Relaxed structures: LuAgTe2

In LuAgTe2, one Te atom in 18 was replaced by As, Se or I. All runs used one cell of 36 atoms, in which the atoms and the lattice relaxed.

LuAgTe2 (P-3m1), relaxed in r2SCAN:
{"group": "P-3m1", "cell": {"a": 4.308, "c": 6.983}, "sites": [["Ag", "1a", 0, 0, 0], ["Lu", "1b", 0, 0, 0.5], ["Te", "2d", "1/3", "2/3", 0.2509]]}

LuAgTe2 (P-3m1), relaxed in r2SCAN+D3(BJ)-ATM:
{"group": "P-3m1", "cell": {"a": 4.286, "c": 6.941}, "sites": [["Ag", "1a", 0, 0, 0], ["Lu", "1b", 0, 0, 0.5], ["Te", "2d", "1/3", "2/3", 0.2499]]}

LuAgTe2 (P-3m1), relaxed in HSEsol:
{"group": "P-3m1", "cell": {"a": 4.254, "c": 6.896}, "sites": [["Ag", "1a", 0, 0, 0], ["Lu", "1b", 0, 0, 0.5], ["Te", "2d", "1/3", "2/3", 0.2473]]}

As substituting for Te in LuAgTe2 (P-3m1), 1 in 18, relaxed in r2SCAN:
{"group": "R3m", "cell": {"a": 12.827, "c": 20.992}, "sites": [["Ag", "9b", 0.1805, 0.0903, 0.768], ["Ag", "9b", 0.2218, 0.4435, 0.1132], ["Ag", "9b", 0.2219, 0.111, 0.1124], ["As", "3a", 0, 0, 0.6837], ["Lu", "9b", 0.2127, 0.1063, 0.6128], ["Lu", "9b", 0.2217, 0.4434, 0.6121], ["Lu", "9b", 0.2217, 0.4434, 0.946], ["Te", "3a", 0, 0, 0.0284], ["Te", "3a", 0, 0, 0.3624], ["Te", "9b", 0.1076, 0.5538, 0.1936], ["Te", "9b", 0.1106, 0.5553, 0.863], ["Te", "9b", 0.111, 0.222, 0.8623], ["Te", "18c", 0.0014, 0.3343, 0.3626]]}

As substituting for Te in LuAgTe2 (P-3m1), 1 in 18, relaxed in PBEsol:
{"group": "R3m", "cell": {"a": 12.655, "c": 20.433}, "sites": [["Ag", "9b", 0.1911, 0.0955, 0.769], ["Ag", "9b", 0.2219, 0.1109, 0.1126], ["Ag", "9b", 0.2219, 0.4438, 0.1127], ["As", "3a", 0, 0, 0.6878], ["Lu", "9b", 0.2117, 0.1059, 0.6129], ["Lu", "9b", 0.2216, 0.4433, 0.9458], ["Lu", "9b", 0.222, 0.4439, 0.612], ["Te", "3a", 0, 0, 0.0306], ["Te", "3a", 0, 0, 0.3642], ["Te", "9b", 0.1067, 0.5534, 0.1911], ["Te", "9b", 0.1099, 0.5549, 0.861], ["Te", "9b", 0.1109, 0.2217, 0.86], ["Te", "18c", 0.0014, 0.3342, 0.3644]]}

As substituting for Te in LuAgTe2 (P-3m1), 1 in 18, relaxed in r2SCAN+D3(BJ)-ATM:
{"group": "R3m", "cell": {"a": 12.761, "c": 20.86}, "sites": [["Ag", "9b", 0.1837, 0.0919, 0.7683], ["Ag", "9b", 0.2218, 0.4435, 0.113], ["Ag", "9b", 0.2218, 0.1109, 0.1124], ["As", "3a", 0, 0, 0.6846], ["Lu", "9b", 0.2124, 0.1062, 0.6128], ["Lu", "9b", 0.2217, 0.4434, 0.6121], ["Lu", "9b", 0.2217, 0.4435, 0.946], ["Te", "3a", 0, 0, 0.0288], ["Te", "3a", 0, 0, 0.3627], ["Te", "9b", 0.1072, 0.5536, 0.193], ["Te", "9b", 0.1104, 0.5552, 0.8627], ["Te", "9b", 0.111, 0.222, 0.8619], ["Te", "18c", 0.0015, 0.3344, 0.3629]]}

As substituting for Te in LuAgTe2 (P-3m1), 1 in 18, relaxed in HSE06:
{"group": "R3m", "cell": {"a": 12.869, "c": 21.0}, "sites": [["Ag", "9b", 0.1804, 0.0902, 0.7685], ["Ag", "9b", 0.2218, 0.4436, 0.1132], ["Ag", "9b", 0.2221, 0.111, 0.1122], ["As", "3a", 0, 0, 0.6837], ["Lu", "9b", 0.2135, 0.1068, 0.6125], ["Lu", "9b", 0.2216, 0.4432, 0.6121], ["Lu", "9b", 0.222, 0.4441, 0.946], ["Te", "3a", 0, 0, 0.0286], ["Te", "3a", 0, 0, 0.3623], ["Te", "9b", 0.1079, 0.554, 0.1937], ["Te", "9b", 0.1104, 0.5552, 0.8632], ["Te", "9b", 0.1109, 0.2217, 0.8624], ["Te", "18c", 0.0013, 0.3343, 0.3624]]}

Se substituting for Te in LuAgTe2 (P-3m1), 1 in 18, relaxed in r2SCAN:
{"group": "R3m", "cell": {"a": 12.878, "c": 20.919}, "sites": [["Ag", "9b", 0.2176, 0.1088, 0.1104], ["Ag", "9b", 0.2191, 0.1096, 0.4458], ["Ag", "9b", 0.2218, 0.4436, 0.4445], ["Lu", "9b", 0.2141, 0.1071, 0.9459], ["Lu", "9b", 0.2219, 0.4437, 0.9447], ["Lu", "9b", 0.2222, 0.4443, 0.2779], ["Se", "3a", 0, 0, 0.017], ["Te", "3a", 0, 0, 0.3609], ["Te", "3a", 0, 0, 0.6944], ["Te", "9b", 0.109, 0.5545, 0.196], ["Te", "9b", 0.1104, 0.5552, 0.5273], ["Te", "9b", 0.1105, 0.2211, 0.1939], ["Te", "18c", 0.0003, 0.3318, 0.0281]]}

Se substituting for Te in LuAgTe2 (P-3m1), 1 in 18, relaxed in PBEsol:
{"group": "R3m", "cell": {"a": 12.716, "c": 20.352}, "sites": [["Ag", "9b", 0.2171, 0.1086, 0.7768], ["Ag", "9b", 0.2197, 0.1098, 0.1125], ["Ag", "9b", 0.222, 0.4439, 0.1111], ["Lu", "9b", 0.2139, 0.107, 0.6127], ["Lu", "9b", 0.2219, 0.4438, 0.6114], ["Lu", "9b", 0.222, 0.444, 0.9445], ["Se", "3a", 0, 0, 0.6865], ["Te", "3a", 0, 0, 0.0298], ["Te", "3a", 0, 0, 0.3628], ["Te", "9b", 0.1087, 0.5543, 0.8608], ["Te", "9b", 0.1103, 0.5551, 0.1919], ["Te", "9b", 0.1105, 0.221, 0.8585], ["Te", "18c", 0.0003, 0.3319, 0.6967]]}

Se substituting for Te in LuAgTe2 (P-3m1), 1 in 18, relaxed in r2SCAN+D3(BJ)-ATM:
{"group": "R3m", "cell": {"a": 12.812, "c": 20.793}, "sites": [["Ag", "9b", 0.2159, 0.108, 0.7766], ["Ag", "9b", 0.2192, 0.1096, 0.1125], ["Ag", "9b", 0.2218, 0.4437, 0.1112], ["Lu", "9b", 0.2142, 0.1071, 0.6125], ["Lu", "9b", 0.2219, 0.4437, 0.6114], ["Lu", "9b", 0.2221, 0.4442, 0.9447], ["Se", "3a", 0, 0, 0.6844], ["Te", "3a", 0, 0, 0.028], ["Te", "3a", 0, 0, 0.3614], ["Te", "9b", 0.109, 0.5545, 0.8624], ["Te", "9b", 0.1103, 0.5551, 0.1936], ["Te", "9b", 0.1106, 0.2211, 0.8603], ["Te", "18c", 0.0003, 0.3317, 0.6951]]}

Se substituting for Te in LuAgTe2 (P-3m1), 1 in 18, relaxed in HSE06:
{"group": "R3m", "cell": {"a": 12.879, "c": 21.049}, "sites": [["Ag", "9b", 0.219, 0.1095, 0.7775], ["Ag", "9b", 0.2191, 0.1096, 0.1124], ["Ag", "9b", 0.2218, 0.4436, 0.1112], ["Lu", "9b", 0.2143, 0.1072, 0.6124], ["Lu", "9b", 0.2219, 0.4438, 0.6113], ["Lu", "9b", 0.2222, 0.4443, 0.9446], ["Se", "3a", 0, 0, 0.6833], ["Te", "3a", 0, 0, 0.0276], ["Te", "3a", 0, 0, 0.3611], ["Te", "9b", 0.1091, 0.5546, 0.8626], ["Te", "9b", 0.1104, 0.5552, 0.1939], ["Te", "9b", 0.1106, 0.2212, 0.8606], ["Te", "18c", 0.0004, 0.3318, 0.6947]]}

Se substituting for Te in LuAgTe2 (P-3m1), 1 in 18, relaxed in HSEsol:
{"group": "R3m", "cell": {"a": 12.721, "c": 20.656}, "sites": [["Ag", "9b", 0.2167, 0.1084, 0.1101], ["Ag", "9b", 0.2194, 0.1097, 0.4458], ["Ag", "9b", 0.2219, 0.4438, 0.4445], ["Lu", "9b", 0.2144, 0.1072, 0.9458], ["Lu", "9b", 0.2219, 0.4438, 0.9446], ["Lu", "9b", 0.2221, 0.4442, 0.278], ["Se", "3a", 0, 0, 0.0186], ["Te", "3a", 0, 0, 0.3622], ["Te", "3a", 0, 0, 0.6956], ["Te", "9b", 0.109, 0.5545, 0.1949], ["Te", "9b", 0.1103, 0.5551, 0.5261], ["Te", "9b", 0.1106, 0.2212, 0.1928], ["Te", "18c", 0.0004, 0.3319, 0.0293]]}

I substituting for Te in LuAgTe2 (P-3m1), 1 in 18, relaxed in r2SCAN:
{"group": "R3m", "cell": {"a": 12.916, "c": 21.011}, "sites": [["Ag", "9b", 0.2129, 0.4257, 0.7841], ["Ag", "9b", 0.2211, 0.1106, 0.7764], ["Ag", "9b", 0.2214, 0.4429, 0.1098], ["I", "3a", 0, 0, 0.0253], ["Lu", "9b", 0.2164, 0.4328, 0.6088], ["Lu", "9b", 0.2214, 0.1107, 0.6108], ["Lu", "9b", 0.2222, 0.1111, 0.2779], ["Te", "3a", 0, 0, 0.3602], ["Te", "3a", 0, 0, 0.6939], ["Te", "9b", 0.1086, 0.2172, 0.8643], ["Te", "9b", 0.1097, 0.2194, 0.5259], ["Te", "9b", 0.1108, 0.2216, 0.1937], ["Te", "18c", 0.0015, 0.3335, 0.6943]]}

I substituting for Te in LuAgTe2 (P-3m1), 1 in 18, relaxed in PBEsol:
{"group": "R3m", "cell": {"a": 12.724, "c": 20.489}, "sites": [["Ag", "9b", 0.2147, 0.4295, 0.7833], ["Ag", "9b", 0.2218, 0.4435, 0.11], ["Ag", "9b", 0.2218, 0.1109, 0.777], ["I", "3a", 0, 0, 0.0268], ["Lu", "9b", 0.2168, 0.4337, 0.6092], ["Lu", "9b", 0.2214, 0.1107, 0.6106], ["Lu", "9b", 0.2221, 0.1111, 0.2779], ["Te", "3a", 0, 0, 0.3622], ["Te", "3a", 0, 0, 0.6962], ["Te", "9b", 0.1086, 0.2171, 0.8621], ["Te", "9b", 0.1097, 0.2193, 0.5241], ["Te", "9b", 0.1106, 0.2211, 0.1914], ["Te", "18c", 0.0001, 0.3344, 0.3631]]}

I substituting for Te in LuAgTe2 (P-3m1), 1 in 18, relaxed in r2SCAN+D3(BJ)-ATM:
{"group": "R3m", "cell": {"a": 12.843, "c": 20.892}, "sites": [["Ag", "9b", 0.2136, 0.4271, 0.7836], ["Ag", "9b", 0.2212, 0.1106, 0.7766], ["Ag", "9b", 0.2216, 0.4432, 0.1099], ["I", "3a", 0, 0, 0.0259], ["Lu", "9b", 0.2166, 0.4333, 0.609], ["Lu", "9b", 0.2217, 0.1108, 0.6107], ["Lu", "9b", 0.2221, 0.1111, 0.2779], ["Te", "3a", 0, 0, 0.3605], ["Te", "3a", 0, 0, 0.6942], ["Te", "9b", 0.1086, 0.2172, 0.8639], ["Te", "9b", 0.1098, 0.2195, 0.5257], ["Te", "9b", 0.1107, 0.2214, 0.1932], ["Te", "18c", 0.0012, 0.3335, 0.6946]]}

I substituting for Te in LuAgTe2 (P-3m1), 1 in 18, relaxed in HSE06:
{"group": "R3m", "cell": {"a": 12.917, "c": 21.146}, "sites": [["Ag", "9b", 0.2122, 0.4244, 0.7837], ["Ag", "9b", 0.2208, 0.1104, 0.7764], ["Ag", "9b", 0.2216, 0.4432, 0.11], ["I", "3a", 0, 0, 0.0251], ["Lu", "9b", 0.2166, 0.4332, 0.6092], ["Lu", "9b", 0.2218, 0.1109, 0.2778], ["Lu", "9b", 0.2222, 0.4443, 0.2771], ["Te", "3a", 0, 0, 0.3605], ["Te", "3a", 0, 0, 0.6934], ["Te", "9b", 0.1084, 0.2169, 0.8643], ["Te", "9b", 0.11, 0.2199, 0.526], ["Te", "9b", 0.1107, 0.2213, 0.1936], ["Te", "18c", 0.001, 0.3334, 0.6944]]}
